Relaxed structures: Cs2KCuF6

Biaxial strain was applied to Cs2KCuF6 in the (111) plane. Positive strain is tensile. The atoms and the rest of the lattice relaxed, so that the only stress is the imposed one.

Cs2KCuF6 (Fm-3m), spin-polarized, relaxed in HSE06 (our DFT code):
{"group": "Fm-3m", "cell": {"a": 9.026}, "sites": [["Cs", "8c", 0.25, 0.25, 0.25], ["Cu", "4b", 0, 0, 0.5], ["F", "24e", 0, 0, 0.2895], ["K", "4a", 0, 0, 0]]}

Cs2KCuF6 (Fm-3m), spin-polarized, relaxed in r2SCAN+rVV10 (our DFT code):
{"group": "Fm-3m", "cell": {"a": 8.873}, "sites": [["Cs", "8c", 0.25, 0.25, 0.25], ["Cu", "4b", 0, 0, 0.5], ["F", "24e", 0, 0, 0.2862], ["K", "4a", 0, 0, 0]]}

Cs2KCuF6 (Fm-3m), spin-polarized, relaxed in HSE12 (our DFT code):
{"group": "Fm-3m", "cell": {"a": 8.995}, "sites": [["Cs", "8c", 0.25, 0.25, 0.25], ["Cu", "4b", 0, 0, 0.5], ["F", "24e", 0, 0, 0.2899], ["K", "4a", 0, 0, 0]]}

Cs2KCuF6 (Fm-3m), spin-polarized, relaxed in WC (SIESTA):
{"group": "Fm-3m", "cell": {"a": 8.838}, "sites": [["Cs", "8c", 0.25, 0.25, 0.25], ["Cu", "4b", 0, 0, 0.5], ["F", "24e", 0, 0, 0.2827], ["K", "4a", 0, 0, 0]]}

Cs2KCuF6 (Fm-3m), -0.8% biaxial strain in the (111) plane, spin-polarized, relaxed in HSE06 (our DFT code):
{"group": "R-3m", "cell": {"a": 6.332, "c": 15.75}, "sites": [["Cs", "6c", 0, 0, 0.2499], ["Cu", "3b", 0, 0, 0.5], ["F", "18h", 0.051, 0.5255, 0.2364], ["K", "3a", 0, 0, 0]]}

Cs2KCuF6 (Fm-3m), -0.8% biaxial strain in the (111) plane, spin-polarized, relaxed in PBEsol (our DFT code):
{"group": "R-3m", "cell": {"a": 6.257, "c": 15.577}, "sites": [["Cs", "6c", 0, 0, 0.2498], ["Cu", "3b", 0, 0, 0.5], ["F", "18h", 0.0459, 0.523, 0.2376], ["K", "3a", 0, 0, 0]]}

Cs2KCuF6 (Fm-3m), -0.8% biaxial strain in the (111) plane, spin-polarized, relaxed in r2SCAN (our DFT code):
{"group": "R-3m", "cell": {"a": 6.276, "c": 15.618}, "sites": [["Cs", "6c", 0, 0, 0.2501], ["Cu", "3b", 0, 0, 0.5], ["F", "18h", 0.0481, 0.5241, 0.2371], ["K", "3a", 0, 0, 0]]}

Cs2KCuF6 (Fm-3m), -0.8% biaxial strain in the (111) plane, spin-polarized, relaxed in r2SCAN+rVV10 (our DFT code):
{"group": "R-3m", "cell": {"a": 6.224, "c": 15.489}, "sites": [["Cs", "6c", 0, 0, 0.2503], ["Cu", "3b", 0, 0, 0.5], ["F", "18h", 0.0467, 0.5233, 0.2375], ["K", "3a", 0, 0, 0]]}

Cs2KCuF6 (Fm-3m), -0.8% biaxial strain in the (111) plane, spin-polarized, relaxed in HSE12 (our DFT code):
{"group": "R-3m", "cell": {"a": 6.31, "c": 15.696}, "sites": [["Cs", "6c", 0, 0, 0.2499], ["Cu", "3b", 0, 0, 0.5], ["F", "18h", 0.0514, 0.5257, 0.2363], ["K", "3a", 0, 0, 0]]}

Cs2KCuF6 (Fm-3m), -0.8% biaxial strain in the (111) plane, spin-polarized, relaxed in WC (SIESTA):
{"group": "R-3m", "cell": {"a": 6.2, "c": 15.46}, "sites": [["Cs", "6c", 0, 0, 0.2498], ["Cu", "3b", 0, 0, 0.5], ["F", "18h", 0.0418, 0.5209, 0.2385], ["K", "3a", 0, 0, 0]]}

Cs2KCuF6 (Fm-3m), -1.6% biaxial strain in the (111) plane, spin-polarized, relaxed in HSE06 (our DFT code):
{"group": "R-3m", "cell": {"a": 6.281, "c": 15.873}, "sites": [["Cs", "6c", 0, 0, 0.2497], ["Cu", "3b", 0, 0, 0.5], ["F", "18h", 0.0492, 0.5246, 0.236], ["K", "3a", 0, 0, 0]]}

Cs2KCuF6 (Fm-3m), -1.6% biaxial strain in the (111) plane, spin-polarized, relaxed in PBEsol (our DFT code):
{"group": "R-3m", "cell": {"a": 6.207, "c": 15.71}, "sites": [["Cs", "6c", 0, 0, 0.2496], ["Cu", "3b", 0, 0, 0.5], ["F", "18h", 0.0442, 0.5221, 0.2371], ["K", "3a", 0, 0, 0]]}

Cs2KCuF6 (Fm-3m), -1.6% biaxial strain in the (111) plane, spin-polarized, relaxed in r2SCAN (our DFT code):
{"group": "R-3m", "cell": {"a": 6.226, "c": 15.745}, "sites": [["Cs", "6c", 0, 0, 0.2503], ["Cu", "3b", 0, 0, 0.5], ["F", "18h", 0.0464, 0.5232, 0.2366], ["K", "3a", 0, 0, 0]]}

Cs2KCuF6 (Fm-3m), -1.6% biaxial strain in the (111) plane, spin-polarized, relaxed in r2SCAN+rVV10 (our DFT code):
{"group": "R-3m", "cell": {"a": 6.174, "c": 15.618}, "sites": [["Cs", "6c", 0, 0, 0.2506], ["Cu", "3b", 0, 0, 0.5], ["F", "18h", 0.0449, 0.5225, 0.2369], ["K", "3a", 0, 0, 0]]}

Cs2KCuF6 (Fm-3m), -1.6% biaxial strain in the (111) plane, spin-polarized, relaxed in HSE12 (our DFT code):
{"group": "R-3m", "cell": {"a": 6.259, "c": 15.819}, "sites": [["Cs", "6c", 0, 0, 0.2498], ["Cu", "3b", 0, 0, 0.5], ["F", "18h", 0.0497, 0.5248, 0.2358], ["K", "3a", 0, 0, 0]]}

Cs2KCuF6 (Fm-3m), -1.6% biaxial strain in the (111) plane, spin-polarized, relaxed in WC (SIESTA):
{"group": "R-3m", "cell": {"a": 6.15, "c": 15.6}, "sites": [["Cs", "6c", 0, 0, 0.2496], ["Cu", "3b", 0, 0, 0.5], ["F", "18h", 0.0398, 0.5199, 0.2379], ["K", "3a", 0, 0, 0]]}

Cs2KCuF6 (Fm-3m), -2.4% biaxial strain in the (111) plane, spin-polarized, relaxed in HSE06 (our DFT code):
{"group": "R-3m", "cell": {"a": 6.23, "c": 16.006}, "sites": [["Cs", "6c", 0, 0, 0.2495], ["Cu", "3b", 0, 0, 0.5], ["F", "18h", 0.0474, 0.5237, 0.2355], ["K", "3a", 0, 0, 0]]}

Cs2KCuF6 (Fm-3m), -2.4% biaxial strain in the (111) plane, spin-polarized, relaxed in PBEsol (our DFT code):
{"group": "R-3m", "cell": {"a": 6.156, "c": 15.855}, "sites": [["Cs", "6c", 0, 0, 0.2494], ["Cu", "3b", 0, 0, 0.5], ["F", "18h", 0.0424, 0.5212, 0.2365], ["K", "3a", 0, 0, 0]]}

Cs2KCuF6 (Fm-3m), -2.4% biaxial strain in the (111) plane, spin-polarized, relaxed in r2SCAN (our DFT code):
{"group": "R-3m", "cell": {"a": 6.175, "c": 15.879}, "sites": [["Cs", "6c", 0, 0, 0.2504], ["Cu", "3b", 0, 0, 0.5], ["F", "18h", 0.0446, 0.5223, 0.2361], ["K", "3a", 0, 0, 0]]}

Cs2KCuF6 (Fm-3m), -2.4% biaxial strain in the (111) plane, spin-polarized, relaxed in r2SCAN+rVV10 (our DFT code):
{"group": "R-3m", "cell": {"a": 6.124, "c": 15.756}, "sites": [["Cs", "6c", 0, 0, 0.2508], ["Cu", "3b", 0, 0, 0.5], ["F", "18h", 0.0431, 0.5215, 0.2364], ["K", "3a", 0, 0, 0]]}

Cs2KCuF6 (Fm-3m), -2.4% biaxial strain in the (111) plane, spin-polarized, relaxed in HSE12 (our DFT code):
{"group": "R-3m", "cell": {"a": 6.208, "c": 15.951}, "sites": [["Cs", "6c", 0, 0, 0.2496], ["Cu", "3b", 0, 0, 0.5], ["F", "18h", 0.0479, 0.5239, 0.2353], ["K", "3a", 0, 0, 0]]}

Cs2KCuF6 (Fm-3m), -2.4% biaxial strain in the (111) plane, spin-polarized, relaxed in WC (SIESTA):
{"group": "R-3m", "cell": {"a": 6.1, "c": 15.767}, "sites": [["Cs", "6c", 0, 0, 0.249], ["Cu", "3b", 0, 0, 0.5], ["F", "18h", 0.0379, 0.5189, 0.2372], ["K", "3a", 0, 0, 0]]}

Cs2KCuF6 (Fm-3m), -2.4% biaxial strain in the (111) plane, other dimensions held, spin-polarized, relaxed in HSE06 (our DFT code):
{"group": "R-3m", "cell": {"a": 6.23, "c": 15.636}, "sites": [["Cs", "6c", 0, 0, 0.2501], ["Cu", "3b", 0, 0, 0.5], ["F", "18h", 0.0478, 0.5239, 0.2367], ["K", "3a", 0, 0, 0]]}

Cs2KCuF6 (Fm-3m), -2.4% biaxial strain in the (111) plane, other dimensions held, spin-polarized, relaxed in PBEsol (our DFT code):
{"group": "R-3m", "cell": {"a": 6.156, "c": 15.451}, "sites": [["Cs", "6c", 0, 0, 0.2501], ["Cu", "3b", 0, 0, 0.5], ["F", "18h", 0.043, 0.5215, 0.2379], ["K", "3a", 0, 0, 0]]}

Cs2KCuF6 (Fm-3m), -2.4% biaxial strain in the (111) plane, other dimensions held, spin-polarized, relaxed in r2SCAN (our DFT code):
{"group": "R-3m", "cell": {"a": 6.175, "c": 15.498}, "sites": [["Cs", "6c", 0, 0, 0.2505], ["Cu", "3b", 0, 0, 0.5], ["F", "18h", 0.0451, 0.5226, 0.2373], ["K", "3a", 0, 0, 0]]}

Cs2KCuF6 (Fm-3m), -2.4% biaxial strain in the (111) plane, other dimensions held, spin-polarized, relaxed in r2SCAN+rVV10 (our DFT code):
{"group": "R-3m", "cell": {"a": 6.124, "c": 15.369}, "sites": [["Cs", "6c", 0, 0, 0.2507], ["Cu", "3b", 0, 0, 0.5], ["F", "18h", 0.0436, 0.5218, 0.2377], ["K", "3a", 0, 0, 0]]}

Cs2KCuF6 (Fm-3m), -2.4% biaxial strain in the (111) plane, other dimensions held, spin-polarized, relaxed in HSE12 (our DFT code):
{"group": "R-3m", "cell": {"a": 6.208, "c": 15.58}, "sites": [["Cs", "6c", 0, 0, 0.2502], ["Cu", "3b", 0, 0, 0.5], ["F", "18h", 0.0483, 0.5241, 0.2366], ["K", "3a", 0, 0, 0]]}

Cs2KCuF6 (Fm-3m), -2.4% biaxial strain in the (111) plane, other dimensions held, spin-polarized, relaxed in WC (SIESTA):
{"group": "R-3m", "cell": {"a": 6.1, "c": 15.308}, "sites": [["Cs", "6c", 0, 0, 0.2503], ["Cu", "3b", 0, 0, 0.5], ["F", "18h", 0.0388, 0.5194, 0.2388], ["K", "3a", 0, 0, 0]]}
